Relaxed structures: TiGe

Films of TiGe with (001) faces were cut to different thicknesses. Each has the bulk's composition, and bare surfaces. The in-plane lattice was held at the bulk's, and all atoms relaxed.

TiGe (Cmcm), relaxed in r2SCAN:
{"group": "Cmcm", "cell": {"a": 3.62, "b": 9.569, "c": 3.689}, "sites": [["Ge", "4c", 0, 0.406, 0.75], ["Ti", "4c", 0, 0.1384, 0.75]]}

TiGe (Cmcm), relaxed in PBEsol:
{"group": "Cmcm", "cell": {"a": 3.574, "b": 9.528, "c": 3.671}, "sites": [["Ge", "4c", 0, 0.4067, 0.75], ["Ti", "4c", 0, 0.1397, 0.75]]}

The (001) surface of TiGe (Cmcm), 5.5 Å film, relaxed in r2SCAN:
6
Lattice="5.1157 -0.0146 0 -1.2717 3.3901 0 0 0 16.6714" pbc="T T F"
Ge 3.769 1.414 6.311
Ti 1.216 0.456 6.66
Ge 0.077 1.962 8.336
Ti 2.536 2.885 8.336
Ti 1.216 0.456 10.011
Ge 3.769 1.414 10.36

The (001) surface of TiGe (Cmcm), 5.5 Å film, relaxed in PBEsol:
6
Lattice="5.0881 0 0 -1.2553 3.3464 0 0 0 16.6714" pbc="T T F"
Ge 3.754 1.408 6.298
Ti 1.261 0.473 6.688
Ge 0.031 1.92 8.336
Ti 2.48 2.839 8.336
Ti 1.261 0.473 9.984
Ge 3.754 1.408 10.373

The (001) surface of TiGe (Cmcm), 9.2 Å film, relaxed in r2SCAN:
10
Lattice="5.1157 -0.0146 0 -1.2717 3.3901 0 0 0 20.3428" pbc="T T F"
Ge 3.813 1.43 6.308
Ti 1.234 0.463 6.671
Ti 2.574 2.899 8.248
Ge 0.141 1.986 8.36
Ti 1.18 0.443 10.171
Ge 3.57 1.339 10.171
Ge 0.141 1.986 11.983
Ti 2.574 2.899 12.094
Ti 1.234 0.463 13.672
Ge 3.813 1.43 14.035

The (001) surface of TiGe (Cmcm), 9.2 Å film, relaxed in PBEsol:
10
Lattice="5.0881 0 0 -1.2553 3.3464 0 0 0 20.3428" pbc="T T F"
Ge 3.8 1.426 6.317
Ti 1.261 0.473 6.687
Ti 2.55 2.865 8.261
Ge 0.128 1.957 8.365
Ti 1.178 0.442 10.171
Ge 3.548 1.331 10.171
Ge 0.128 1.957 11.978
Ti 2.55 2.865 12.082
Ti 1.261 0.473 13.655
Ge 3.8 1.426 14.026

The (001) surface of TiGe (Cmcm), 12.8 Å film, relaxed in r2SCAN:
14
Lattice="5.1157 -0.0146 0 -1.2717 3.3901 0 0 0 24.0142" pbc="T T F"
Ge 3.822 1.434 6.295
Ti 1.243 0.466 6.653
Ti 2.604 2.911 8.24
Ge 0.17 1.997 8.351
Ge 3.59 1.347 10.145
Ti 1.191 0.447 10.186
Ge 0.154 1.991 12.007
Ti 2.566 2.896 12.007
Ti 1.191 0.447 13.828
Ge 3.59 1.347 13.869
Ge 0.17 1.997 15.663
Ti 2.604 2.911 15.774
Ti 1.243 0.466 17.362
Ge 3.822 1.434 17.719

The (001) surface of TiGe (Cmcm), 12.8 Å film, relaxed in PBEsol:
14
Lattice="5.0881 0 0 -1.2553 3.3464 0 0 0 24.0142" pbc="T T F"
Ge 3.815 1.431 6.312
Ti 1.275 0.478 6.681
Ti 2.578 2.876 8.26
Ge 0.157 1.968 8.364
Ti 1.192 0.447 10.191
Ge 3.573 1.34 10.153
Ge 0.147 1.964 12.007
Ti 2.546 2.864 12.007
Ti 1.192 0.447 13.823
Ge 3.573 1.34 13.861
Ge 0.157 1.968 15.65
Ti 2.578 2.876 15.754
Ti 1.275 0.478 17.334
Ge 3.815 1.431 17.702

The (001) surface of TiGe (Cmcm), 16.5 Å film, relaxed in r2SCAN:
18
Lattice="5.1157 -0.0146 0 -1.2717 3.3901 0 0 0 27.6856" pbc="T T F"
Ge 3.83 1.437 6.288
Ti 1.255 0.471 6.647
Ti 2.609 2.912 8.233
Ge 0.176 2 8.344
Ge 3.601 1.351 10.137
Ti 1.205 0.452 10.18
Ge 0.169 1.997 12.002
Ti 2.574 2.899 11.999
Ti 1.203 0.451 13.843
Ge 3.605 1.352 13.843
Ge 0.169 1.997 15.684
Ti 2.574 2.899 15.686
Ti 1.205 0.452 17.506
Ge 3.601 1.351 17.548
Ge 0.176 2 19.342
Ti 2.609 2.912 19.453
Ti 1.255 0.471 21.039
Ge 3.83 1.437 21.398

The (001) surface of TiGe (Cmcm), 16.5 Å film, relaxed in PBEsol:
18
Lattice="5.0881 0 0 -1.2553 3.3464 0 0 0 27.6856" pbc="T T F"
Ge 3.825 1.435 6.314
Ti 1.289 0.484 6.683
Ti 2.584 2.878 8.262
Ge 0.165 1.971 8.365
Ti 1.207 0.453 10.192
Ge 3.585 1.345 10.155
Ge 0.162 1.97 12.009
Ti 2.554 2.867 12.007
Ti 1.202 0.451 13.843
Ge 3.59 1.347 13.843
Ge 0.162 1.97 15.677
Ti 2.554 2.867 15.678
Ti 1.207 0.453 17.493
Ge 3.585 1.345 17.531
Ge 0.165 1.971 19.32
Ti 2.584 2.878 19.423
Ti 1.289 0.484 21.002
Ge 3.825 1.435 21.371
